Relaxed structures: IrCoGe2

Films of IrCoGe2 with (110) faces were cut to different thicknesses. Each has the bulk's composition, and bare surfaces. The in-plane lattice was held at the bulk's, and all atoms relaxed.

IrCoGe2 (P4/mmm), spin-polarized, relaxed in PBEsol (VASP):
{"group": "P4/mmm", "cell": {"a": 2.9, "c": 6.265}, "sites": [["Co", "1b", 0, 0, 0.5], ["Ge", "2h", 0.5, 0.5, 0.2688], ["Ir", "1a", 0, 0, 0]]}

The (110) surface of IrCoGe2 (P4/mmm), 4.1 Å film, spin-polarized, relaxed in PBEsol (VASP):
8
Lattice="6.2647 0 0 0 4.101 0 0 0 15.0504" pbc="T T F"
Ge 1.554 0 6.377
Ge 4.711 0 6.377
Ir 0 2.05 6.574
Co 3.132 2.05 6.759
Co 3.132 0 8.292
Ir 0 0 8.477
Ge 1.554 2.05 8.673
Ge 4.711 2.05 8.673

The (110) surface of IrCoGe2 (P4/mmm), 6.2 Å film, spin-polarized, relaxed in PBEsol (VASP):
12
Lattice="6.2647 0 0 0 4.101 0 0 0 17.1009" pbc="T T F"
Ge 1.656 0 6.338
Ge 4.609 0 6.338
Ir 0 2.05 6.636
Co 3.132 2.05 6.721
Ir 0 0 8.55
Co 3.132 0 8.55
Ge 1.643 2.05 8.55
Ge 4.622 2.05 8.55
Co 3.132 2.05 10.38
Ir 0 2.05 10.465
Ge 1.656 0 10.763
Ge 4.609 0 10.763

The (110) surface of IrCoGe2 (P4/mmm), 8.2 Å film, spin-polarized, relaxed in PBEsol (VASP):
16
Lattice="6.2647 0 0 0 4.101 0 0 0 19.1514" pbc="T T F"
Ge 1.629 0 6.345
Ge 4.636 0 6.345
Ir 0 2.05 6.66
Co 3.132 2.05 6.733
Ge 1.66 2.05 8.525
Ge 4.604 2.05 8.525
Ir 0 0 8.6
Co 3.132 0 8.606
Co 3.132 2.05 10.545
Ge 1.66 0 10.626
Ge 4.604 0 10.626
Ir 0 2.05 10.551
Co 3.132 0 12.419
Ir 0 0 12.491
Ge 1.629 2.05 12.806
Ge 4.636 2.05 12.806
